Relaxed structures: NiAg2Cu2Al5

Films of NiAg2Cu2Al5 with (010) faces were cut to different thicknesses. Each has the bulk's composition, and bare surfaces. Indices refer to the conventional cell of the ordered crystal (Cm). The in-plane lattice was held at the bulk's, and all atoms relaxed.

The (010) surface of NiAg2Cu2Al5 (Cm), 4.1 Å film, relaxed in PBEsol:
20
Lattice="10.0426 0.0003 0 -0.2583 7.1633 0 0 0 15.0443" pbc="T T F"
Ag 5.994 1.12 6.117
Ag 3.748 6.068 6.166
Al -0.085 3.528 6.381
Al 8.647 1.081 6.551
Cu 7.471 3.467 6.554
Al 1.131 5.98 6.575
Al 3.464 1.559 6.71
Cu 4.91 3.61 6.717
Ni 2.3 3.704 6.695
Al 6.32 5.7 6.721
Cu 0.018 0.029 8.328
Ni 7.45 0.122 8.35
Al 1.427 2.119 8.323
Al 8.356 5.141 8.334
Al 6.282 2.398 8.469
Al 3.497 4.663 8.493
Cu 2.32 7.049 8.491
Al 4.807 7.11 8.663
Ag 8.898 2.487 8.878
Ag 0.844 4.701 8.927

The (010) surface of NiAg2Cu2Al5 (Cm), 6.1 Å film, relaxed in PBEsol:
30
Lattice="10.0426 0.0003 0 -0.2583 7.1633 0 0 0 17.0886" pbc="T T F"
Al -0.053 3.482 6.35
Ag 6.106 1.132 6.364
Ag 3.657 6.089 6.395
Al 0.989 6.323 6.388
Al 8.787 0.575 6.489
Cu 4.896 3.626 6.52
Cu 7.479 3.456 6.586
Al 3.413 1.617 6.675
Ni 2.313 3.754 6.656
Al 6.323 5.646 6.791
Cu 0.057 0.048 8.544
Cu 2.552 0.049 8.544
Al 5.027 0.058 8.544
Al 1.512 2.297 8.544
Ag 8.834 2.32 8.544
Al 6.074 2.715 8.544
Al 3.658 4.394 8.544
Ag 0.887 4.869 8.544
Al 8.334 5.012 8.544
Ni 7.204 7.129 8.544
Al 6.323 5.646 10.298
Al 3.413 1.617 10.413
Ni 2.313 3.754 10.433
Cu 7.479 3.456 10.502
Al 8.787 0.575 10.6
Cu 4.896 3.626 10.569
Ag 6.106 1.132 10.725
Al -0.053 3.482 10.739
Ag 3.657 6.089 10.693
Al 0.989 6.323 10.701

The (010) surface of NiAg2Cu2Al5 (Cm), 8.2 Å film, relaxed in PBEsol:
40
Lattice="10.0426 0.0003 0 -0.2583 7.1633 0 0 0 19.1329" pbc="T T F"
Ag 6.101 1.155 6.367
Al -0.061 3.479 6.396
Ag 3.646 6.054 6.395
Al 0.966 6.233 6.43
Al 8.778 0.68 6.496
Cu 7.517 3.449 6.532
Cu 4.89 3.637 6.457
Al 3.388 1.609 6.623
Ni 2.28 3.744 6.639
Al 6.374 5.659 6.694
Cu 0.037 0.04 8.527
Cu 2.57 0.05 8.533
Al 1.5 2.245 8.545
Al 6.101 2.9 8.465
Al 3.63 4.194 8.524
Al 8.335 5.041 8.527
Ni 7.205 7.114 8.536
Al 4.791 7.151 8.477
Ag 8.771 2.346 8.636
Ag 0.98 4.856 8.677
Ag 6.131 1.274 10.456
Ag 3.621 5.928 10.497
Al 8.781 0.612 10.609
Al 3.443 1.46 10.606
Ni 2.312 3.532 10.596
Cu 4.929 3.622 10.606
Cu 7.463 3.632 10.6
Al 6.392 5.826 10.588
Al -0.101 3.569 10.656
Al 0.95 6.482 10.668
Al 1.482 2.077 12.439
Ni 7.431 0.162 12.493
Al 8.28 5.191 12.51
Al 3.627 4.261 12.637
Cu 2.367 7.031 12.601
Cu -0.003 0.055 12.676
Ag 8.796 2.473 12.738
Al 6.116 2.652 12.703
Al 4.831 7.06 12.736
Ag 0.951 4.736 12.766
